ZrVC (Cmmm)

This crystal was built from TiVC (Cmmm; itself made from Ti2N by substitution) by replacing Ti by Zr.

Method
Our DFT code relaxed the cell in r2SCAN, with our DFT code's soft PAW datasets, plane waves to 500 eV, Gaussian smearing of 0.1 eV. A copy was also relaxed with PBEsol (our DFT code).

Computing times, on virtual CPUs of a shared AMD EPYC server
Method | k-points | One run
r2SCAN (our DFT code) | 8×8×12 | 41 s on 1 CPU
PBEsol (our DFT code) | 8×8×12 | 33 s on 1 CPU
r2SCAN+SOC (our DFT code) | 8×8×12 | 1.8 min on 1 CPU
r2SCAN-L (VASP) | 8×8×12 | not given
HSE06 (our DFT code) | 7×7×10 | 43 s on 4 CPUs
HISS (our DFT code) | 7×7×10 | 49 s on 4 CPUs
PBEsol+DMFT (w2dynamics) | 14×8×8 | not given
One run is the wall time to compute the 6-atom cell from scratch, at fixed geometry with those k-points, plus any analysis of its bands, orbitals and charges, which differs between methods. DMFT's k-points and times are for primitive cells, which can have fewer atoms, and one run covers its bands and all the iterations of its loop.

The formation energy's elemental references include diamond-cubic C. The plasma energy is the unscreened one, from the bands' slopes on the Fermi surface, which was sampled on a fine grid of its own, and not on the k-mesh. It is not the plasmon's energy, which is shifted by transitions between bands. Among metals that have been measured, Drude fits to optical data mostly come within 10% of such values for simple and noble metals. They are up to about 40% lower for transition metals and their compounds, and lower still for strongly correlated ones. The mean over directions is a root mean square. The product ρλ of resistivity and mean free path follows from the Fermi surface alone, which was sampled on a fine grid of its own, and not on the k-mesh. It assumes one mean free path λ for all electrons, and gives neither ρ nor λ by itself. The smaller it is, the less resistivity a thin film's or wire's surfaces add. As a guide to real films it is rough: among metals that have been measured, fits to resistivity against thickness match it for some, and are larger for most, at times tenfold. The mean over directions is a harmonic one.

Properties
Property | Method and value
Formation energy (eV/atom) | r2SCAN gives −0.609, PBEsol gives −0.553
Volume per atom (Å³) | r2SCAN gives 13.91, PBEsol gives 13.59
Drude plasma energy (mean over directions), in eV | r2SCAN gives 3.46, PBEsol gives 3.45
Resistivity times mean free path, ρλ (mean over directions), in 10⁻¹⁶ Ω m² | r2SCAN gives 13.7, PBEsol gives 13.4

It has no band gap in r2SCAN, and the states at the Fermi level are mainly V d and Zr d. It has none in HSE06 or HISS either. Dynamical mean-field theory (PBEsol+DMFT in w2dynamics; U = 4.9 eV and J = 0.64 eV on V d) describes the paramagnet at 600 K. Such results depend on U and J. The paramagnet is a Fermi liquid. It has a mass enhancement of 1.2 and no large unscreened d moment.

Stability
At 0 K, PBEsol finds it unstable, with imaginary vibration at the zone centre (down to 73i cm⁻¹).

Structure
data_ZrVC
_symmetry_space_group_name_H-M 'Cmmm'
_symmetry_Int_Tables_number 65
_cell_length_a 6.672
_cell_length_b 7.876
_cell_length_c 3.176
_cell_angle_alpha 90
_cell_angle_beta 90
_cell_angle_gamma 90
loop_
_atom_site_label
_atom_site_fract_x
_atom_site_fract_y
_atom_site_fract_z
C1 0 0.5 0.5
C2 0 0 0
Zr1 0 0.2078 0.5
V1 0.3043 0 0